Relaxed structures: AgGaTe2

Films of AgGaTe2 with (010) faces were cut to different thicknesses. Each has the bulk's composition, and bare surfaces. Indices refer to the conventional cell of the ordered crystal (P21/c). The in-plane lattice was held at the bulk's, and all atoms relaxed.

The (010) surface of AgGaTe2 (P21/c), 4.1 Å film, relaxed in HSE06:
8
Lattice="7.574 0.0036 0 -3.466 7.6456 0 0 0 15.3423" pbc="T T F"
Te 1.313 2.491 6.049
Te -0.878 6.235 6.971
Ga 1.21 4.747 7.156
Ag -0.635 1.421 7.603
Ag 3.152 1.423 7.739
Ga 4.997 4.749 8.186
Te 2.909 6.237 8.372
Te 5.1 2.493 9.293

The (010) surface of AgGaTe2 (P21/c), 4.1 Å film, relaxed in PBEsol:
8
Lattice="7.4805 0 0 -3.4269 7.5564 0 0 0 15.3423" pbc="T T F"
Te 1.278 2.427 6.088
Te -0.859 6.222 6.954
Ga 1.202 4.703 7.172
Ag 6.849 1.364 7.617
Ag 3.109 1.364 7.725
Ga 4.942 4.703 8.171
Te 2.882 6.222 8.389
Te 5.018 2.427 9.255

The (010) surface of AgGaTe2 (P21/c), 4.1 Å film, relaxed in r2SCAN:
8
Lattice="7.5551 0.0145 0 -3.4464 7.661 0 0 0 15.3423" pbc="T T F"
Te 1.306 2.5 6.061
Te -0.864 6.258 6.981
Ga 1.213 4.758 7.171
Ag -0.627 1.419 7.613
Ag 3.151 1.427 7.729
Ga 4.99 4.766 8.172
Te 2.914 6.266 8.362
Te 5.084 2.507 9.282

The (010) surface of AgGaTe2 (P21/c), 8.2 Å film, relaxed in HSE06:
16
Lattice="7.574 0.0036 0 -3.466 7.6456 0 0 0 19.4249" pbc="T T F"
Te 1.662 2.794 6.126
Te -0.877 6.398 6.82
Ga 1.272 5.022 7.219
Ag -0.361 1.453 7.339
Ag 2.446 1.179 8.359
Te 3.017 6.463 8.53
Te 4.985 2.491 8.554
Ga -2.262 5.094 8.615
Ga 6.37 2.555 10.81
Te 1.091 1.187 10.895
Te -0.877 5.158 10.871
Ag 1.662 6.471 11.066
Ag 4.469 6.196 12.086
Ga 2.836 2.628 12.206
Te 4.985 1.251 12.605
Te 2.446 4.855 13.299

The (010) surface of AgGaTe2 (P21/c), 8.2 Å film, relaxed in PBEsol:
16
Lattice="7.4805 0 0 -3.4269 7.5564 0 0 0 19.4249" pbc="T T F"
Te 1.593 2.756 6.235
Te -0.922 6.374 6.823
Ga 1.197 4.992 7.315
Ag -0.348 1.479 7.564
Ag 2.378 1.11 8.391
Te 4.823 2.468 8.574
Te 2.954 6.469 8.571
Ga -2.255 5.067 8.657
Ga 6.308 2.489 10.768
Te 1.1 1.087 10.854
Te -0.77 5.089 10.851
Ag 1.676 6.446 11.034
Ag 4.402 6.078 11.861
Ga 2.856 2.564 12.11
Te 4.975 1.183 12.602
Te 2.46 4.8 13.19

The (010) surface of AgGaTe2 (P21/c), 8.2 Å film, relaxed in r2SCAN:
16
Lattice="7.5551 0.0145 0 -3.4464 7.661 0 0 0 19.4249" pbc="T T F"
Te 1.637 2.811 6.145
Te -0.879 6.42 6.82
Ga 1.258 5.035 7.243
Ag -0.316 1.449 7.45
Ag 2.426 1.162 8.358
Te 3.005 6.484 8.539
Te 4.952 2.51 8.552
Ga -2.25 5.104 8.625
Ga 6.358 2.571 10.8
Te 1.104 1.191 10.886
Te -0.843 5.165 10.873
Ag 1.682 6.514 11.067
Ag 4.425 6.227 11.975
Ga 2.851 2.64 12.182
Te 4.988 1.256 12.605
Te 2.471 4.864 13.28

The (010) surface of AgGaTe2 (P21/c), 12.2 Å film, relaxed in HSE06:
24
Lattice="7.574 0.0036 0 -3.466 7.6456 0 0 0 23.5074" pbc="T T F"
Te 1.658 2.709 6.089
Te -0.943 6.29 6.787
Ga 1.229 4.946 7.149
Ag -0.423 1.47 7.27
Ag 2.382 1.077 8.34
Te 2.994 6.433 8.365
Te 4.934 2.382 8.582
Ga 5.23 5 8.58
Ag 1.472 6.522 10.726
Ga 6.338 2.454 10.834
Te -0.944 5.068 10.807
Te 1.088 1.144 10.896
Te 4.875 1.146 12.611
Ga 2.551 2.452 12.673
Te 2.843 5.07 12.7
Ag -2.315 6.52 12.781
Te 1.147 2.38 14.925
Ga 1.443 4.998 14.928
Te -0.793 6.431 15.142
Ag 6.169 1.079 15.168
Ag 3.364 1.472 16.237
Ga 5.016 4.947 16.359
Te 2.844 6.292 16.721
Te 5.445 2.711 17.418

The (010) surface of AgGaTe2 (P21/c), 12.2 Å film, relaxed in PBEsol:
24
Lattice="7.4805 0 0 -3.4269 7.5564 0 0 0 23.5074" pbc="T T F"
Te 1.65 2.681 6.257
Te -0.961 6.242 6.848
Ga 1.2 4.921 7.313
Ag -0.371 1.52 7.531
Ag 2.332 0.979 8.422
Te 2.963 6.452 8.467
Te 4.792 2.341 8.631
Ga 5.15 4.955 8.668
Ag 1.456 6.445 10.748
Ga 6.266 2.376 10.836
Te 1.089 1.036 10.9
Te -0.88 4.994 10.859
Te 4.829 1.036 12.607
Te 2.86 4.994 12.648
Ga 2.526 2.376 12.672
Ag -2.284 6.445 12.759
Ga 1.409 4.955 14.839
Te 1.052 2.341 14.877
Te -0.778 6.452 15.04
Ag 6.073 0.979 15.085
Ag 3.369 1.52 15.976
Ga 4.94 4.921 16.195
Te 2.779 6.242 16.66
Te 5.391 2.681 17.25

The (010) surface of AgGaTe2 (P21/c), 12.2 Å film, relaxed in r2SCAN:
24
Lattice="7.5551 0.0145 0 -3.4464 7.661 0 0 0 23.5074" pbc="T T F"
Te 1.65 2.729 6.129
Te -0.938 6.299 6.8
Ga 1.229 4.96 7.199
Ag -0.371 1.477 7.399
Ag 2.366 1.039 8.349
Te 2.988 6.462 8.399
Te 4.897 2.401 8.593
Ga 5.224 5.022 8.61
Ag 1.47 6.582 10.749
Ga 6.322 2.468 10.833
Te -0.91 5.071 10.828
Te 1.093 1.142 10.891
Te 4.871 1.149 12.616
Ga 2.544 2.461 12.674
Te 2.867 5.079 12.68
Ag -2.308 6.575 12.759
Te 1.119 2.394 14.915
Ga 1.446 5.015 14.898
Te -0.79 6.455 15.108
Ag 6.144 1.046 15.159
Ag 3.406 1.485 16.108
Ga 5.006 4.967 16.308
Te 2.839 6.306 16.707
Te 5.427 2.736 17.379
